PbGeSiN4 (I212121)

This crystal was derived from SnGeSiN4 (I212121; itself made from Si3N4 by substitution) by replacing Sn by Pb.

Method
PBEsol: plane-wave DFT (VASP), gave the structure
HSE06@PBE: hybrid DFT (GPAW), at the PBEsol geometry
PET-OMAD-S: machine-learned potential, relaxed for itself

Computing times, on virtual CPUs of a shared server
Method | k-points | One run
PBEsol (VASP) | 6×6×6 | not given
TASK (GPAW) | 6×6×6 | 9.5 min on 4 CPUs
HSE06@PBE (GPAW) | 3×3×3 | 3.8 min on 4 CPUs
PET-OMAD-S | n/a | under 1 s on 1 CPU
One run is the wall time to compute the 14-atom cell from scratch, at fixed geometry with those k-points, plus any analysis of its bands, orbitals and charges, which differs between methods.

The HSE06@PBE k-mesh misses a band edge, which was reached by a step of 0.17 eV along the PBEsol bands. Spin-orbit coupling is left out of the properties listed below, though the crystal holds Pb.

Properties
Property | Method and value
Band gap (eV) | PBEsol gives 0.54, HSE06@PBE gives 1.72
Formation energy (eV/atom) | PBEsol gives −0.076, PET-OMAD-S gives −0.057
Volume per atom (Å³) | PBEsol gives 12.34, PET-OMAD-S gives 12.43
Bulk modulus (GPa) | PET-OMAD-S gives 145
Harmonic-mean electron mass (m_e) | PBEsol gives 0.161

In PBEsol the gap is indirect; the valence edge is mainly N p; the conduction edge is mainly N s and Pb s. In GPAW, PBEsol gives a formation energy of −0.027 eV/atom.

Stability
At 0 K, PET-OMAD-S finds no imaginary vibration at the zone centre.

Structure
{"space_group": "I212121 (No. 24)", "abc_angstrom": [6.902, 7.073, 7.078], "angles": [90, 90, 90], "sites": [["N", "8d", 0.006, 0.4731, 0.0486], ["N", "8d", 0.2861, 0.2914, 0.2436], ["Si", "4a", 0.8505, 0, 0.25], ["Ge", "4c", 0, 0.25, 0.9098], ["Pb", "4b", 0.25, 0.863, 0]]}

Si has 4 N at 1.75 Å; Ge has 4 N at 1.86 Å; Pb has 4 N at 2.13 to 2.14 Å.